Relaxed structures: TaS2

Sheets with different numbers of (0001) layers were taken from layered TaS2, stacked as in the bulk. Each sheet stands free in vacuum, and its atoms and in-plane lattice relaxed.

A sheet of TaS2 (P-3m1), 1 layer, relaxed in r2SCAN+D3(BJ):
3
Lattice="3.3736 0 0 -1.6868 2.9216 0 0 0 16.0819" pbc="T T F"
S 0 1.948 6.527
Ta 0 0 8.041
S 1.687 0.974 9.555

A sheet of TaS2 (P-3m1), 1 layer, relaxed in rVV10:
3
Lattice="3.411 0 0 -1.7055 2.954 0 0 0 16.0819" pbc="T T F"
S 0 1.969 6.504
Ta 0 0 8.041
S 1.705 0.985 9.578

A sheet of TaS2 (P-3m1), 2 layers, relaxed in r2SCAN+D3(BJ):
6
Lattice="3.3676 0 0 -1.6838 2.9164 0 0 0 22.0324" pbc="T T F"
S 0 1.944 6.528
Ta 0 0 8.047
S 1.684 0.972 9.561
S 0 1.944 12.472
Ta 0 0 13.985
S 1.684 0.972 15.505

A sheet of TaS2 (P-3m1), 2 layers, relaxed in rVV10:
6
Lattice="3.4075 0 0 -1.7037 2.951 0 0 0 22.0324" pbc="T T F"
S 0 1.967 6.493
Ta 0 0 8.035
S 1.704 0.984 9.572
S 0 1.967 12.46
Ta 0 0 13.998
S 1.704 0.984 15.539

A sheet of TaS2 (P-3m1), 3 layers, relaxed in r2SCAN+D3(BJ):
9
Lattice="3.3661 0 0 -1.683 2.9151 0 0 0 27.9829" pbc="T T F"
S 0 1.943 6.537
Ta 0 0 8.057
S 1.683 0.972 9.571
S 0 1.943 12.475
Ta 0 0 13.991
S 1.683 0.972 15.508
S 0 1.943 18.412
Ta 0 0 19.926
S 1.683 0.972 21.446

A sheet of TaS2 (P-3m1), 3 layers, relaxed in rVV10:
9
Lattice="3.407 0 0 -1.7035 2.9505 0 0 0 27.9829" pbc="T T F"
S 0 1.967 6.493
Ta 0 0 8.035
S 1.703 0.984 9.572
S 0 1.967 12.451
Ta 0 0 13.991
S 1.703 0.984 15.532
S 0 1.967 18.41
Ta 0 0 19.948
S 1.703 0.984 21.49

A sheet of TaS2 (P-3m1), 5 layers, relaxed in r2SCAN+D3(BJ):
15
Lattice="3.3647 0 0 -1.6823 2.9139 0 0 0 39.8839" pbc="T T F"
S 0 1.943 6.539
Ta 0 0 8.06
S 1.682 0.971 9.574
S 0 1.943 12.484
Ta 0 0 14.001
S 1.682 0.971 15.518
S 0 1.943 18.425
Ta 0 0 19.942
S 1.682 0.971 21.459
S 0 1.943 24.366
Ta 0 0 25.883
S 1.682 0.971 27.4
S 0 1.943 30.31
Ta 0 0 31.824
S 1.682 0.971 33.344

A sheet of TaS2 (P-3m1), 5 layers, relaxed in rVV10:
15
Lattice="3.4067 0 0 -1.7034 2.9503 0 0 0 39.8839" pbc="T T F"
S 0 1.967 6.49
Ta 0 0 8.032
S 1.703 0.983 9.569
S 0 1.967 12.449
Ta 0 0 13.99
S 1.703 0.983 15.53
S 0 1.967 18.401
Ta 0 0 19.942
S 1.703 0.983 21.482
S 0 1.967 24.354
Ta 0 0 25.894
S 1.703 0.983 27.435
S 0 1.967 30.315
Ta 0 0 31.852
S 1.703 0.983 33.394
